Relaxed structures: Ni9In2Sb

One point defect at a time was put into Ni9In2Sb: Ni vacancy (site 4 of 4); In-on-Ni antisite (site 4 of 4); In vacancy. The perfect cell has 48 atoms. Its lattice was held, and the atoms relaxed.

Ni9In2Sb (P4/mmm), spin-polarized, relaxed in r2SCAN:
{"group": "P4/mmm", "cell": {"a": 3.691, "c": 11.092}, "sites": [["In", "2h", 0.5, 0.5, 0.3336], ["Ni", "1a", 0, 0, 0], ["Ni", "2e", 0, 0.5, 0.5], ["Ni", "2g", 0, 0, 0.3318], ["Ni", "4i", 0, 0.5, 0.1643], ["Sb", "1c", 0.5, 0.5, 0]]}

Ni9In2Sb (P4/mmm), spin-polarized, relaxed in PBEsol:
{"group": "P4/mmm", "cell": {"a": 3.676, "c": 11.052}, "sites": [["In", "2h", 0.5, 0.5, 0.334], ["Ni", "1a", 0, 0, 0], ["Ni", "2e", 0, 0.5, 0.5], ["Ni", "2g", 0, 0, 0.3306], ["Ni", "4i", 0, 0.5, 0.164], ["Sb", "1c", 0.5, 0.5, 0]]}

A neutral Ni vacancy (site 4 of 4) in Ni9In2Sb (P4/mmm), 48-atom cell, spin-polarized, relaxed in r2SCAN:
{"group": "Imm2", "cell": {"a": 7.382, "b": 7.382, "c": 22.184}, "sites": [["In", "4d", 0, 0.2375, 0.4135], ["In", "4d", 0, 0.245, 0.917], ["In", "4d", 0, 0.2506, 0.0836], ["In", "4d", 0, 0.2506, 0.5828], ["Ni", "2a", 0, 0, 0.0006], ["Ni", "2a", 0, 0, 0.1687], ["Ni", "2a", 0, 0, 0.4995], ["Ni", "2a", 0, 0, 0.6679], ["Ni", "2a", 0, 0, 0.8314], ["Ni", "2b", 0, 0.5, 0.0008], ["Ni", "2b", 0, 0.5, 0.1698], ["Ni", "2b", 0, 0.5, 0.3331], ["Ni", "2b", 0, 0.5, 0.4979], ["Ni", "2b", 0, 0.5, 0.6667], ["Ni", "2b", 0, 0.5, 0.8329], ["Ni", "4c", 0.2412, 0.5, 0.9169], ["Ni", "4c", 0.2443, 0.5, 0.4158], ["Ni", "4c", 0.2487, 0.5, 0.2499], ["Ni", "4c", 0.2488, 0.5, 0.7497], ["Ni", "4c", 0.2493, 0, 0.0838], ["Ni", "4c", 0.2496, 0, 0.5845], ["Ni", "8e", 0.2467, 0.2477, 0.8319], ["Ni", "8e", 0.2486, 0.2507, 0.4995], ["Ni", "8e", 0.249, 0.2498, 0.1682], ["Sb", "4d", 0, 0.244, 0.2531], ["Sb", "4d", 0, 0.2507, 0.7498]]}

A neutral Ni vacancy (site 4 of 4) in Ni9In2Sb (P4/mmm), 48-atom cell, spin-polarized, relaxed in PBEsol:
{"group": "Imm2", "cell": {"a": 7.352, "b": 7.352, "c": 22.104}, "sites": [["In", "4d", 0, 0.2379, 0.4137], ["In", "4d", 0, 0.2457, 0.9173], ["In", "4d", 0, 0.2507, 0.0833], ["In", "4d", 0, 0.2507, 0.5827], ["Ni", "2a", 0, 0, 0.0005], ["Ni", "2a", 0, 0, 0.1688], ["Ni", "2a", 0, 0, 0.4994], ["Ni", "2a", 0, 0, 0.668], ["Ni", "2a", 0, 0, 0.8314], ["Ni", "2b", 0, 0.5, 0.0007], ["Ni", "2b", 0, 0.5, 0.17], ["Ni", "2b", 0, 0.5, 0.3327], ["Ni", "2b", 0, 0.5, 0.4979], ["Ni", "2b", 0, 0.5, 0.667], ["Ni", "2b", 0, 0.5, 0.8325], ["Ni", "4c", 0.2421, 0.5, 0.9161], ["Ni", "4c", 0.2446, 0.5, 0.4153], ["Ni", "4c", 0.2485, 0.5, 0.2499], ["Ni", "4c", 0.2488, 0.5, 0.7498], ["Ni", "4c", 0.2493, 0, 0.0844], ["Ni", "4c", 0.2497, 0, 0.585], ["Ni", "8e", 0.2465, 0.2481, 0.8318], ["Ni", "8e", 0.2483, 0.2507, 0.4994], ["Ni", "8e", 0.2489, 0.2499, 0.1684], ["Sb", "4d", 0, 0.2435, 0.253], ["Sb", "4d", 0, 0.2502, 0.7496]]}

A neutral In-on-Ni antisite (site 4 of 4) in Ni9In2Sb (P4/mmm), 48-atom cell, spin-polarized, relaxed in r2SCAN:
48
Lattice="0 7.3824 0 -7.3824 0 0 3.6912 3.6912 11.092" pbc="T T T"
Sb -5.559 5.537 0.001
Sb -1.824 5.537 0.001
Ni -3.691 1.846 1.795
Ni -5.487 3.677 1.81
Ni -1.895 3.677 1.81
Ni -3.691 5.537 1.813
Ni 0 5.537 1.805
Ni -5.487 7.397 1.81
Ni -1.895 7.397 1.81
In 0 1.846 1.932
Ni -3.691 3.759 3.671
In -5.573 5.537 3.696
In -1.81 5.537 3.696
Ni -3.691 7.314 3.671
In -5.381 1.846 3.83
In -2.001 1.846 3.83
Ni 0 3.677 3.766
Ni 0 7.396 3.766
Ni 0 1.846 5.531
Ni -3.691 5.537 5.527
Ni -1.85 3.716 5.571
Ni 1.85 3.716 5.571
Ni 0 5.537 5.588
Ni -1.85 7.358 5.571
Ni 1.85 7.358 5.571
Ni -3.691 9.228 5.675
Ni -3.691 3.673 7.429
Ni 0 3.71 7.397
In -1.886 5.537 7.382
In 1.886 5.537 7.382
Ni -3.691 7.401 7.429
Ni 0 7.364 7.397
In -1.805 9.228 7.384
In 1.805 9.228 7.384
Ni -1.85 3.664 9.244
Ni 1.85 3.664 9.244
Ni 0 5.537 9.157
Ni -1.85 7.409 9.244
Ni 1.85 7.409 9.244
Ni -3.691 9.228 9.245
Ni -3.691 5.537 9.274
Ni 0 9.228 9.273
Sb -1.73 5.537 10.945
Sb 1.73 5.537 10.945
Ni -3.691 3.72 11.062
Ni -3.691 7.353 11.062
Ni 0 7.422 11.074
Ni 0 11.034 11.074

A neutral In-on-Ni antisite (site 4 of 4) in Ni9In2Sb (P4/mmm), 48-atom cell, spin-polarized, relaxed in PBEsol:
48
Lattice="0 7.3524 0 -7.3524 0 0 3.6762 3.6762 11.0521" pbc="T T T"
Ni -3.676 1.838 1.79
Ni -5.466 3.663 1.804
Ni -1.887 3.663 1.804
Ni -3.676 5.514 1.804
Ni 0 5.514 1.801
Ni -5.466 7.365 1.804
Ni -1.887 7.365 1.804
In 0 1.838 1.923
Ni -3.676 3.739 3.652
Ni 0 3.665 3.745
In -5.546 5.514 3.686
In -1.806 5.514 3.686
Ni -3.676 7.29 3.652
Ni 0 7.364 3.745
In -5.366 1.838 3.816
In -1.987 1.838 3.816
Ni 0 1.838 5.509
Ni -1.845 3.699 5.548
Ni 1.845 3.699 5.548
Ni -3.676 5.514 5.505
Ni -1.845 7.329 5.548
Ni 1.845 7.329 5.548
Ni 0 5.514 5.56
Ni -3.676 9.19 5.649
Ni -3.676 3.66 7.409
Ni 0 3.692 7.377
In -1.876 5.514 7.353
In 1.876 5.514 7.353
Ni 0 7.337 7.377
Ni -3.676 7.369 7.409
In -1.8 9.19 7.358
In 1.8 9.19 7.358
Ni 0 5.514 9.126
Ni -1.842 3.65 9.214
Ni 1.842 3.65 9.214
Ni -3.676 5.514 9.243
Ni -1.842 7.378 9.214
Ni 1.842 7.378 9.214
Ni -3.676 9.19 9.218
Ni 0 9.19 9.244
Sb -1.723 5.514 10.906
Sb 1.723 5.514 10.906
Ni -3.676 3.707 11.025
Ni -3.676 7.321 11.025
Ni 0 7.39 11.034
Sb -1.861 9.19 11.049
Sb 1.861 9.19 11.049
Ni 0 10.991 11.034

A neutral In vacancy in Ni9In2Sb (P4/mmm), 48-atom cell, spin-polarized, relaxed in r2SCAN:
{"group": "I4mm", "cell": {"a": 7.382, "c": 22.184}, "sites": [["In", "2a", 0, 0, 0.0833], ["In", "2a", 0, 0, 0.5833], ["In", "2a", 0, 0, 0.9162], ["In", "4b", 0, 0.5, 0.0806], ["In", "4b", 0, 0.5, 0.4172], ["Ni", "8c", 0.2399, 0.2399, 0.4159], ["Ni", "8c", 0.2492, 0.2492, 0.2507], ["Ni", "8c", 0.2495, 0.2495, 0.5838], ["Ni", "8d", 0, 0.2377, 0.4957], ["Ni", "8d", 0, 0.2402, 0.3363], ["Ni", "8d", 0, 0.2492, 0.999], ["Ni", "8d", 0, 0.2511, 0.8328], ["Ni", "8d", 0, 0.2518, 0.6678], ["Ni", "8d", 0, 0.2521, 0.168], ["Sb", "2a", 0, 0, 0.2505], ["Sb", "2a", 0, 0, 0.7501], ["Sb", "4b", 0, 0.5, 0.2521]]}

A neutral In vacancy in Ni9In2Sb (P4/mmm), 48-atom cell, spin-polarized, relaxed in PBEsol:
{"group": "I4mm", "cell": {"a": 7.352, "c": 22.104}, "sites": [["In", "2a", 0, 0, 0.083], ["In", "2a", 0, 0, 0.583], ["In", "2a", 0, 0, 0.9166], ["In", "4b", 0, 0.5, 0.0807], ["In", "4b", 0, 0.5, 0.4172], ["Ni", "8c", 0.2404, 0.2404, 0.4156], ["Ni", "8c", 0.2494, 0.2494, 0.2508], ["Ni", "8c", 0.2494, 0.2494, 0.5839], ["Ni", "8d", 0, 0.2385, 0.4957], ["Ni", "8d", 0, 0.2412, 0.3359], ["Ni", "8d", 0, 0.2498, 0.999], ["Ni", "8d", 0, 0.2509, 0.8329], ["Ni", "8d", 0, 0.2517, 0.6679], ["Ni", "8d", 0, 0.2518, 0.1681], ["Sb", "2a", 0, 0, 0.2507], ["Sb", "2a", 0, 0, 0.7501], ["Sb", "4b", 0, 0.5, 0.2521]]}
